Relaxed structures: LuIrSi3

In LuIrSi3, every Lu atom was replaced by Ca, Ce, Dy or Er. Each began in the structure of LuIrSi3, and the atoms and the lattice relaxed within its symmetry.

LuIrSi3 (I4mm), relaxed in PBEsol+U (VASP):
{"group": "I4mm", "cell": {"a": 4.114, "c": 9.733}, "sites": [["Ir", "2a", 0, 0, 0.6515], ["Lu", "2a", 0, 0, 0.0003], ["Si", "2a", 0, 0, 0.4155], ["Si", "4b", 0, 0.5, 0.2675]]}

LuIrSi3 (I4mm), relaxed in HSE12s (our DFT code):
{"group": "I4mm", "cell": {"a": 4.116, "c": 9.76}, "sites": [["Ir", "2a", 0, 0, 0.6528], ["Lu", "2a", 0, 0, 0.9991], ["Si", "2a", 0, 0, 0.4176], ["Si", "4b", 0, 0.5, 0.2664]]}

LuIrSi3 (I4mm), relaxed in vdW-DF-cx (SIESTA):
{"group": "I4mm", "cell": {"a": 4.139, "c": 9.769}, "sites": [["Ir", "2a", 0, 0, 0.6509], ["Lu", "2a", 0, 0, 0.0018], ["Si", "2a", 0, 0, 0.4146], ["Si", "4b", 0, 0.5, 0.2675]]}

CaIrSi3 (I4mm), relaxed in PBEsol+U (VASP):
{"group": "I4mm", "cell": {"a": 4.171, "c": 9.845}, "sites": [["Ca", "2a", 0, 0, 0.0053], ["Ir", "2a", 0, 0, 0.6523], ["Si", "2a", 0, 0, 0.4148], ["Si", "4b", 0, 0.5, 0.265]]}

CaIrSi3 (I4mm), relaxed in HSE12s (our DFT code):
{"group": "I4mm", "cell": {"a": 4.16, "c": 9.907}, "sites": [["Ca", "2a", 0, 0, 0.0042], ["Ir", "2a", 0, 0, 0.6533], ["Si", "2a", 0, 0, 0.417], ["Si", "4b", 0, 0.5, 0.2639]]}

CaIrSi3 (I4mm), relaxed in vdW-DF-cx (SIESTA):
{"group": "I4mm", "cell": {"a": 4.204, "c": 9.869}, "sites": [["Ca", "2a", 0, 0, 0.0071], ["Ir", "2a", 0, 0, 0.6517], ["Si", "2a", 0, 0, 0.4137], ["Si", "4b", 0, 0.5, 0.2649]]}

CeIrSi3 (I4mm), spin-polarized, relaxed in PBEsol (our DFT code):
{"group": "I4mm", "cell": {"a": 4.194, "c": 9.732}, "sites": [["Ce", "2a", 0, 0, 0.9985], ["Ir", "2a", 0, 0, 0.6559], ["Si", "2a", 0, 0, 0.4157], ["Si", "4b", 0, 0.5, 0.2661]]}

CeIrSi3 (I4mm), spin-polarized, relaxed in PBEsol+U (VASP):
{"group": "I4mm", "cell": {"a": 4.195, "c": 9.726}, "sites": [["Ce", "2a", 0, 0, 0.9987], ["Ir", "2a", 0, 0, 0.6557], ["Si", "2a", 0, 0, 0.4154], ["Si", "4b", 0, 0.5, 0.2662]]}

CeIrSi3 (I4mm), spin-polarized, relaxed in r2SCAN (our DFT code) (doubtful):
{"group": "I4mm", "cell": {"a": 4.237, "c": 9.836}, "sites": [["Ce", "2a", 0, 0, 0.9991], ["Ir", "2a", 0, 0, 0.6564], ["Si", "2a", 0, 0, 0.4162], ["Si", "4b", 0, 0.5, 0.2653]]}

CeIrSi3 (I4mm), spin-polarized, relaxed in HSE12s (our DFT code) (doubtful):
{"group": "I4mm", "cell": {"a": 4.237, "c": 9.816}, "sites": [["Ce", "2a", 0, 0, 0.9994], ["Ir", "2a", 0, 0, 0.6568], ["Si", "2a", 0, 0, 0.4166], ["Si", "4b", 0, 0.5, 0.2648]]}

DyIrSi3 (I4mm), spin-polarized, relaxed in PBEsol (our DFT code):
{"group": "I4mm", "cell": {"a": 4.137, "c": 9.797}, "sites": [["Dy", "2a", 0, 0, 0.9999], ["Ir", "2a", 0, 0, 0.6532], ["Si", "2a", 0, 0, 0.4165], ["Si", "4b", 0, 0.5, 0.2664]]}

DyIrSi3 (I4mm), spin-polarized, relaxed in PBEsol+U (VASP):
{"group": "I4mm", "cell": {"a": 4.146, "c": 9.764}, "sites": [["Dy", "2a", 0, 0, 0.0004], ["Ir", "2a", 0, 0, 0.6527], ["Si", "2a", 0, 0, 0.4157], ["Si", "4b", 0, 0.5, 0.2668]]}

DyIrSi3 (I4mm), spin-polarized, relaxed in r2SCAN (our DFT code):
{"group": "I4mm", "cell": {"a": 4.17, "c": 9.82}, "sites": [["Dy", "2a", 0, 0, 0.0003], ["Ir", "2a", 0, 0, 0.6536], ["Si", "2a", 0, 0, 0.4164], ["Si", "4b", 0, 0.5, 0.266]]}

DyIrSi3 (I4mm), spin-polarized, relaxed in HSE12s (our DFT code):
{"group": "I4mm", "cell": {"a": 4.152, "c": 9.769}, "sites": [["Dy", "2a", 0, 0, 0.9988], ["Ir", "2a", 0, 0, 0.6542], ["Si", "2a", 0, 0, 0.4175], ["Si", "4b", 0, 0.5, 0.2659]]}

ErIrSi3 (I4mm), spin-polarized, relaxed in PBEsol+U (VASP):
{"group": "I4mm", "cell": {"a": 4.15, "c": 9.829}, "sites": [["Er", "2a", 0, 0, 0.0013], ["Ir", "2a", 0, 0, 0.6531], ["Si", "2a", 0, 0, 0.4164], ["Si", "4b", 0, 0.5, 0.2658]]}

ErIrSi3 (I4mm), spin-polarized, relaxed in HSE06 (our DFT code):
{"group": "I4mm", "cell": {"a": 4.155, "c": 9.881}, "sites": [["Er", "2a", 0, 0, 0.9991], ["Ir", "2a", 0, 0, 0.6545], ["Si", "2a", 0, 0, 0.4188], ["Si", "4b", 0, 0.5, 0.2649]]}

ErIrSi3 (I4mm), spin-polarized, relaxed in HSE12s (our DFT code):
{"group": "I4mm", "cell": {"a": 4.155, "c": 9.869}, "sites": [["Er", "2a", 0, 0, 0.9998], ["Ir", "2a", 0, 0, 0.6547], ["Si", "2a", 0, 0, 0.4186], ["Si", "4b", 0, 0.5, 0.2646]]}

CeIrSi3 (I4mm), held on the lattice of LuIrSi3, relaxed in PBEsol (our DFT code):
{"group": "I4mm", "cell": {"a": 4.11, "c": 9.727}, "sites": [["Ce", "2a", 0, 0, 0.9988], ["Ir", "2a", 0, 0, 0.6536], ["Si", "2a", 0, 0, 0.4152], ["Si", "4b", 0, 0.5, 0.2673]]}

CeIrSi3 (I4mm), held on the lattice of LuIrSi3, relaxed in PBEsol+U (VASP):
{"group": "I4mm", "cell": {"a": 4.115, "c": 9.733}, "sites": [["Ce", "2a", 0, 0, 0.999], ["Ir", "2a", 0, 0, 0.6535], ["Si", "2a", 0, 0, 0.4149], ["Si", "4b", 0, 0.5, 0.2674]]}

CeIrSi3 (I4mm), held on the lattice of LuIrSi3, relaxed in r2SCAN (our DFT code):
{"group": "I4mm", "cell": {"a": 4.125, "c": 9.764}, "sites": [["Ce", "2a", 0, 0, 0.9984], ["Ir", "2a", 0, 0, 0.6542], ["Si", "2a", 0, 0, 0.4154], ["Si", "4b", 0, 0.5, 0.2672]]}

CeIrSi3 (I4mm), held on the lattice of LuIrSi3, relaxed in HSE12s (our DFT code):
{"group": "I4mm", "cell": {"a": 4.116, "c": 9.761}, "sites": [["Ce", "2a", 0, 0, 0.9955], ["Ir", "2a", 0, 0, 0.6554], ["Si", "2a", 0, 0, 0.4174], ["Si", "4b", 0, 0.5, 0.267]]}
